Relaxed structures: W2V2S7Se

In W2V2S7Se, one S atom in 21 (site 6 of 7) was replaced by Cl or As. All runs used one cell of 36 atoms, in which the atoms and the lattice relaxed.

W2V2S7Se (P3m1), spin-polarized, relaxed in rVV10:
{"group": "P3m1", "cell": {"a": 3.23, "c": 24.714}, "sites": [["S", "1b", "1/3", "2/3", 0.3078], ["S", "1b", "1/3", "2/3", 0.4355], ["S", "1b", "1/3", "2/3", 0.9423], ["S", "1c", "2/3", "1/3", 0.0643], ["S", "1c", "2/3", "1/3", 0.1847], ["S", "1c", "2/3", "1/3", 0.5593], ["S", "1c", "2/3", "1/3", 0.687], ["Se", "1b", "1/3", "2/3", 0.8158], ["V", "1b", "1/3", "2/3", 0.1244], ["V", "1c", "2/3", "1/3", 0.8843], ["W", "1b", "1/3", "2/3", 0.6231], ["W", "1c", "2/3", "1/3", 0.3716]]}

Cl substituting for S (site 6 of 7) in W2V2S7Se (P3m1), 1 in 21, spin-polarized, relaxed in rVV10:
{"group": "P31m", "cell": {"a": 5.592, "c": 24.759}, "sites": [["Cl", "1a", 0, 0, 0.9443], ["S", "1a", 0, 0, 0.3082], ["S", "1a", 0, 0, 0.4357], ["S", "2b", "1/3", "2/3", 0.3082], ["S", "2b", "1/3", "2/3", 0.4357], ["S", "2b", "1/3", "2/3", 0.9408], ["S", "3c", 0, 0.6662, 0.0649], ["S", "3c", 0, 0.6666, 0.5593], ["S", "3c", 0, 0.6668, 0.1852], ["S", "3c", 0, 0.6668, 0.6869], ["Se", "1a", 0, 0, 0.8167], ["Se", "2b", "1/3", "2/3", 0.8145], ["V", "1a", 0, 0, 0.125], ["V", "2b", "1/3", "2/3", 0.1251], ["V", "3c", 0, 0.6591, 0.8824], ["W", "1a", 0, 0, 0.6231], ["W", "2b", "1/3", "2/3", 0.6231], ["W", "3c", 0, 0.6667, 0.372]]}

As substituting for S (site 6 of 7) in W2V2S7Se (P3m1), 1 in 21, spin-polarized, relaxed in rVV10:
{"group": "P31m", "cell": {"a": 5.6, "c": 24.731}, "sites": [["As", "1a", 0, 0, 0.9484], ["S", "1a", 0, 0, 0.3079], ["S", "1a", 0, 0, 0.4354], ["S", "2b", "1/3", "2/3", 0.3079], ["S", "2b", "1/3", "2/3", 0.4354], ["S", "2b", "1/3", "2/3", 0.9412], ["S", "3c", 0, 0.3325, 0.0649], ["S", "3c", 0, 0.333, 0.6867], ["S", "3c", 0, 0.3334, 0.5591], ["S", "3c", 0, 0.3338, 0.1851], ["Se", "1a", 0, 0, 0.8173], ["Se", "2b", "1/3", "2/3", 0.8136], ["V", "1a", 0, 0, 0.1254], ["V", "2b", "1/3", "2/3", 0.1248], ["V", "3c", 0, 0.3396, 0.883], ["W", "1a", 0, 0, 0.6228], ["W", "2b", "1/3", "2/3", 0.6229], ["W", "3c", 0, 0.3333, 0.3716]]}
